Relaxed structures: HfZrTi2Te8

A uniaxial stress strained HfZrTi2Te8 along [100]. Positive strain is tensile. Indices refer to the conventional cell of the ordered crystal (P2/m). The atoms and the rest of the lattice relaxed, so that the only stress is the imposed one.

HfZrTi2Te8 (P2/m), relaxed in r2SCAN+D3(BJ) (VASP):
{"group": "P2/m", "cell": {"a": 6.725, "b": 3.884, "c": 26.401, "beta": 90.06}, "sites": [["Hf", "2m", 0.0002, 0, 0.8749], ["Te", "2m", 0.3411, 0, 0.1891], ["Te", "2m", 0.3414, 0, 0.9389], ["Te", "2m", 0.3439, 0, 0.4395], ["Te", "2m", 0.3442, 0, 0.6893], ["Te", "2n", 0.1737, 0.5, 0.0593], ["Te", "2n", 0.1739, 0.5, 0.809], ["Te", "2n", 0.1765, 0.5, 0.3084], ["Te", "2n", 0.1767, 0.5, 0.5581], ["Ti", "2n", 0.4999, 0.5, 0.3751], ["Ti", "2n", 0.5, 0.5, 0.1251], ["Zr", "2m", 0.0002, 0, 0.6249]]}

HfZrTi2Te8 (P2/m), relaxed in rev-vdW-DF2 (Quantum ESPRESSO):
{"group": "P2/m", "cell": {"a": 6.695, "b": 3.854, "c": 26.255, "beta": 90.14}, "sites": [["Hf", "2m", 0.0002, 0, 0.875], ["Te", "2m", 0.3415, 0, 0.1903], ["Te", "2m", 0.3417, 0, 0.9403], ["Te", "2m", 0.3438, 0, 0.4407], ["Te", "2m", 0.344, 0, 0.6907], ["Te", "2n", 0.1741, 0.5, 0.0578], ["Te", "2n", 0.1741, 0.5, 0.8076], ["Te", "2n", 0.1763, 0.5, 0.3069], ["Te", "2n", 0.1764, 0.5, 0.5568], ["Ti", "2n", 0.5, 0.5, 0.375], ["Ti", "2n", 0.5, 0.5, 0.1251], ["Zr", "2m", 0.0002, 0, 0.625]]}

HfZrTi2Te8 (P2/m), -0.75% uniaxial strain along [100], relaxed in r2SCAN+D3(BJ) (VASP):
{"group": "P2/m", "cell": {"a": 6.674, "b": 3.89, "c": 26.45, "beta": 90.1}, "sites": [["Hf", "2m", 0.0002, 0, 0.6251], ["Te", "2m", 0.3411, 0, 0.3109], ["Te", "2m", 0.3414, 0, 0.561], ["Te", "2m", 0.3439, 0, 0.0604], ["Te", "2m", 0.3441, 0, 0.8106], ["Te", "2n", 0.1737, 0.5, 0.4408], ["Te", "2n", 0.1738, 0.5, 0.691], ["Te", "2n", 0.1764, 0.5, 0.1917], ["Te", "2n", 0.1766, 0.5, 0.9419], ["Ti", "2n", 0.5, 0.5, 0.1249], ["Ti", "2n", 0.5, 0.5, 0.3749], ["Zr", "2m", 0.0002, 0, 0.8751]]}

HfZrTi2Te8 (P2/m), -0.75% uniaxial strain along [100], relaxed in rev-vdW-DF2 (Quantum ESPRESSO):
{"group": "P2/m", "cell": {"a": 6.645, "b": 3.861, "c": 26.295, "beta": 90.05}, "sites": [["Hf", "2m", 0.0001, 0, 0.6251], ["Te", "2m", 0.3416, 0, 0.3096], ["Te", "2m", 0.3416, 0, 0.5597], ["Te", "2m", 0.3438, 0, 0.0592], ["Te", "2m", 0.3439, 0, 0.8093], ["Te", "2n", 0.174, 0.5, 0.4423], ["Te", "2n", 0.174, 0.5, 0.6925], ["Te", "2n", 0.1762, 0.5, 0.1931], ["Te", "2n", 0.1763, 0.5, 0.9433], ["Ti", "2n", 0.5, 0.5, 0.1249], ["Ti", "2n", 0.5, 0.5, 0.6251], ["Zr", "2m", 0.0002, 0, 0.875]]}

HfZrTi2Te8 (P2/m), -1.5% uniaxial strain along [100], relaxed in r2SCAN+D3(BJ) (VASP):
{"group": "P2/m", "cell": {"a": 6.624, "b": 3.897, "c": 26.484, "beta": 90.3}, "sites": [["Hf", "2m", 0.0002, 0, 0.6251], ["Te", "2m", 0.3411, 0, 0.3107], ["Te", "2m", 0.3413, 0, 0.561], ["Te", "2m", 0.3438, 0, 0.0603], ["Te", "2m", 0.344, 0, 0.8105], ["Te", "2n", 0.1737, 0.5, 0.4408], ["Te", "2n", 0.1738, 0.5, 0.6912], ["Te", "2n", 0.1763, 0.5, 0.1918], ["Te", "2n", 0.1764, 0.5, 0.9421], ["Ti", "2n", 0.5, 0.5, 0.1248], ["Ti", "2n", 0.5, 0.5, 0.3748], ["Zr", "2m", 0.0002, 0, 0.8751]]}

HfZrTi2Te8 (P2/m), -1.5% uniaxial strain along [100], relaxed in rev-vdW-DF2 (Quantum ESPRESSO):
{"group": "P2/m", "cell": {"a": 6.595, "b": 3.868, "c": 26.343, "beta": 90.23}, "sites": [["Hf", "2m", 0.0001, 0, 0.6251], ["Te", "2m", 0.3416, 0, 0.3095], ["Te", "2m", 0.3416, 0, 0.5596], ["Te", "2m", 0.3437, 0, 0.0591], ["Te", "2m", 0.3439, 0, 0.8092], ["Te", "2n", 0.1739, 0.5, 0.4424], ["Te", "2n", 0.1739, 0.5, 0.6925], ["Te", "2n", 0.176, 0.5, 0.1932], ["Te", "2n", 0.1762, 0.5, 0.9434], ["Ti", "2n", 0.5, 0.5, 0.1249], ["Ti", "2n", 0.5, 0.5, 0.6251], ["Zr", "2m", 0.0002, 0, 0.8751]]}

HfZrTi2Te8 (P2/m), -2.25% uniaxial strain along [100], relaxed in r2SCAN+D3(BJ) (VASP):
{"group": "P2/m", "cell": {"a": 6.573, "b": 3.903, "c": 26.535, "beta": 90.49}, "sites": [["Hf", "2m", 0.0002, 0, 0.6251], ["Te", "2m", 0.3411, 0, 0.3107], ["Te", "2m", 0.3413, 0, 0.5608], ["Te", "2m", 0.3437, 0, 0.0603], ["Te", "2m", 0.3439, 0, 0.8104], ["Te", "2n", 0.1736, 0.5, 0.441], ["Te", "2n", 0.1738, 0.5, 0.6912], ["Te", "2n", 0.1762, 0.5, 0.1919], ["Te", "2n", 0.1763, 0.5, 0.9421], ["Ti", "2n", 0.5, 0.5, 0.1249], ["Ti", "2n", 0.5, 0.5, 0.3749], ["Zr", "2m", 0.0002, 0, 0.8751]]}

HfZrTi2Te8 (P2/m), -2.25% uniaxial strain along [100], relaxed in rev-vdW-DF2 (Quantum ESPRESSO):
{"group": "P2/m", "cell": {"a": 6.544, "b": 3.876, "c": 26.388, "beta": 90.44}, "sites": [["Hf", "2m", 0.0001, 0, 0.6251], ["Te", "2m", 0.3415, 0, 0.3094], ["Te", "2m", 0.3415, 0, 0.5595], ["Te", "2m", 0.3436, 0, 0.059], ["Te", "2m", 0.3438, 0, 0.8091], ["Te", "2n", 0.1739, 0.5, 0.4424], ["Te", "2n", 0.1739, 0.5, 0.6926], ["Te", "2n", 0.1759, 0.5, 0.1933], ["Te", "2n", 0.1761, 0.5, 0.9434], ["Ti", "2n", 0.5, 0.5, 0.125], ["Ti", "2n", 0.5, 0.5, 0.6251], ["Zr", "2m", 0.0002, 0, 0.8751]]}

HfZrTi2Te8 (P2/m), -2.25% uniaxial strain along [100], other dimensions held, relaxed in r2SCAN+D3(BJ) (VASP):
{"group": "P2/m", "cell": {"a": 6.573, "b": 3.884, "c": 26.399, "beta": 90.06}, "sites": [["Hf", "2m", 0.0003, 0, 0.8749], ["Te", "2m", 0.3428, 0, 0.1897], ["Te", "2m", 0.3432, 0, 0.9395], ["Te", "2m", 0.3454, 0, 0.4401], ["Te", "2m", 0.3458, 0, 0.6899], ["Te", "2n", 0.1718, 0.5, 0.0587], ["Te", "2n", 0.172, 0.5, 0.8084], ["Te", "2n", 0.1743, 0.5, 0.3077], ["Te", "2n", 0.1746, 0.5, 0.5575], ["Ti", "2n", 0.4999, 0.5, 0.3751], ["Ti", "2n", 0.4999, 0.5, 0.1251], ["Zr", "2m", 0.0003, 0, 0.6249]]}

HfZrTi2Te8 (P2/m), -2.25% uniaxial strain along [100], other dimensions held, relaxed in rev-vdW-DF2 (Quantum ESPRESSO):
{"group": "P2/m", "cell": {"a": 6.544, "b": 3.854, "c": 26.259, "beta": 90.14}, "sites": [["Hf", "2m", 0.0002, 0, 0.875], ["Te", "2m", 0.3432, 0, 0.1909], ["Te", "2m", 0.3434, 0, 0.9409], ["Te", "2m", 0.3454, 0, 0.4413], ["Te", "2m", 0.3457, 0, 0.6913], ["Te", "2n", 0.172, 0.5, 0.0571], ["Te", "2n", 0.1722, 0.5, 0.807], ["Te", "2n", 0.1741, 0.5, 0.3063], ["Te", "2n", 0.1743, 0.5, 0.5562], ["Ti", "2n", 0.4999, 0.5, 0.375], ["Ti", "2n", 0.4999, 0.5, 0.125], ["Zr", "2m", 0.0002, 0, 0.625]]}
